Computed properties of ZrNb4 (R-3m)

This crystal was modelled from TiTa4 (R-3m) by replacing Ta by Nb, then replacing Ti by Zr.

How was it computed?
The geometry is from r2SCAN (our DFT code, 500 eV cutoff) under symmetry constraints. Values from the hybrid HSE06 (our DFT code), PBEsol (our DFT code) and the machine-learned potential PET-OMAD-S follow a separate relaxation.

Computing times, on virtual CPUs of a shared AMD EPYC server
Method | k-points | One run
r2SCAN (our DFT code) | 9×9×9 | 37 s on 1 CPU
PBEsol (our DFT code) | 9×9×9 | 22 s on 1 CPU
r2SCAN+SOC (our DFT code) | 9×9×9 | 72 s on 1 CPU
OFR2 (VASP) | 9×9×9 | not given
HSE06 (our DFT code) | 7×7×7 | 30 s on 4 CPUs
HSE12 (our DFT code) | 7×7×7 | 36 s on 4 CPUs
PET-OMAD-S | n/a | under 1 s on 1 CPU
One run is the wall time to compute the 5-atom cell from scratch, at fixed geometry with those k-points, plus any analysis of its bands, orbitals and charges, which differs between methods.

HSE06 tends to make a metal's bands too wide and its moments too large, so a GGA is often nearer to measurement. The density of states is a broadened average over interpolated bands, and can be 20% or more from the value at the Fermi level itself.

Where are the atoms?
The crystal is trigonal (R-3m). Its primitive cell in extended XYZ format, in Å:
5
Lattice="2.3802 1.3742 4.8094 -2.3802 1.3742 4.8094 0 -2.7485 4.8094" pbc="T T T"
Zr 0 0 0
Nb 0 0 2.945
Nb 0 0 11.484
Nb 0 0 5.864
Nb 0 0 8.564

What is known of its stability?
At 0 K, r2SCAN finds no imaginary vibration at the zone centre. In r2SCAN it is unstable against its elements.

What does the calculation predict?
Property | Method and value
Formation energy (eV/atom) | r2SCAN gives 0.052, HSE06 gives 0.076, PBEsol gives 0.042, PET-OMAD-S gives 0.050
Volume per atom (Å³) | r2SCAN gives 18.88, HSE06 gives 18.75, PBEsol gives 18.27, PET-OMAD-S gives 18.24
Bulk modulus (GPa) | HSE06 gives 154, PBEsol gives 158, PET-OMAD-S gives 129
Density of states at E_F (states/eV per atom) | r2SCAN gives 1.42, HSE06 gives 1.15, PBEsol gives 1.51
Shear modulus (GPa) | HSE06 gives 33, PET-OMAD-S gives 12
Debye temperature from elasticity (K) | HSE06 gives 254, PET-OMAD-S gives 155
Highest phonon at Γ (cm⁻¹) | r2SCAN gives 178, PBEsol gives 186, PET-OMAD-S gives 176

It has no band gap in r2SCAN, and the states at the Fermi level are mainly Nb d. It has none in HSE06 or HSE12 either.